Crystal record: NbWNiSi6 (I4mm)

This crystal was modelled from NbWMoSi6 (I4mm; itself made from WSi2 by substitution) by replacing Mo by Ni.

The geometry is from PBE (VASP, 500 eV cutoff) under symmetry constraints. Values from the machine-learned potential PET-OMat-S follow a separate relaxation.

Computing times, on virtual CPUs of a shared server
Method | k-points | One run
PBE (VASP) | 10×10×10 | 2.1 min on 2 CPUs
PET-OMat-S | n/a | under 1 s on 1 CPU
One run is the wall time to compute the 9-atom cell from scratch, at fixed geometry with those k-points, plus any analysis of its bands, orbitals and charges, which differs between methods.

The density of states is a broadened average over interpolated bands, and can be 20% or more from the value at the Fermi level itself. The properties listed below are for a state with no moment on Ni.

The crystal is tetragonal (I4mm). Its primitive cell in fractional coordinates:
a, b, c = 3.271, 3.271, 11.705 Å; α, β, γ = 98.03°, 81.97°, 90°
Si 0.1063 0.8937 0.7875
Si 0.2203 0.7797 0.5595
Si 0.7777 0.2223 0.4445
Si 0.8957 0.1043 0.2087
Si 0.4494 0.5506 0.1012
Si 0.55 0.45 0.9
Nb 0.3371 0.6629 0.3258
Ni 0.0025 0.9975 0.995
W 0.6611 0.3389 0.6779

Property | Method and value
Formation energy (eV/atom) | PBE gives −0.306, PET-OMat-S gives −0.277
Volume per atom (Å³) | PBE gives 13.64, PET-OMat-S gives 13.67
Bulk modulus (GPa) | PET-OMat-S gives 176
Density of states at E_F (states/eV per atom) | PBE gives 0.23

It has no band gap in PBE.

At 0 K, PET-OMat-S finds no imaginary vibration in a supercell of 36 atoms.